Relaxed structures: ScAg2

Films of ScAg2 with (110) faces were cut to different thicknesses. Each has the bulk's composition, and bare surfaces. The in-plane lattice was held at the bulk's, and all atoms relaxed.

The (110) surface of ScAg2 (I4/mmm), 5.0 Å film, relaxed in PBE:
6
Lattice="5.1482 0 0 -2.4699 4.3967 0 0 0 15.5215" pbc="T T F"
Ag 1.285 0.722 6.522
Ag 1.394 3.675 6.522
Sc -1.235 2.198 6.565
Sc 0 0 8.957
Ag 2.628 1.477 8.999
Ag 0.05 2.92 8.999

The (110) surface of ScAg2 (I4/mmm), 7.6 Å film, relaxed in PBE:
9
Lattice="5.1482 0 0 -2.4699 4.3967 0 0 0 18.0429" pbc="T T F"
Sc -1.235 2.198 6.521
Ag 1.292 0.726 6.556
Ag 1.386 3.671 6.556
Sc 0 0 9.021
Ag 2.636 1.481 9.021
Ag 0.042 2.916 9.021
Ag 1.292 0.726 11.487
Sc -1.235 2.198 11.522
Ag 1.386 3.671 11.487

The (110) surface of ScAg2 (I4/mmm), 10.1 Å film, relaxed in PBE:
12
Lattice="5.1482 0 0 -2.4699 4.3967 0 0 0 20.5644" pbc="T T F"
Ag 1.297 0.728 6.549
Sc -1.235 2.198 6.499
Ag 1.382 3.668 6.549
Sc 0 0 9.004
Ag 2.625 1.475 9.036
Ag 0.053 2.922 9.036
Ag 1.288 0.724 11.529
Ag 1.39 3.673 11.529
Sc -1.235 2.198 11.561
Ag 2.617 1.47 14.016
Ag 0.062 2.927 14.016
Sc 0 0 14.065

The (110) surface of ScAg2 (I4/mmm), 12.6 Å film, relaxed in PBE:
15
Lattice="5.1482 0 0 -2.4699 4.3967 0 0 0 23.0858" pbc="T T F"
Sc -1.235 2.198 6.501
Ag 1.293 0.726 6.551
Ag 1.385 3.67 6.551
Sc 0 0 9.012
Ag 2.624 1.474 9.031
Ag 0.054 2.922 9.031
Ag 1.3 0.73 11.543
Sc -1.235 2.198 11.543
Ag 1.378 3.666 11.543
Sc 0 0 14.074
Ag 2.624 1.474 14.055
Ag 0.054 2.922 14.055
Ag 1.293 0.726 16.535
Ag 1.385 3.67 16.535
Sc -1.235 2.198 16.585
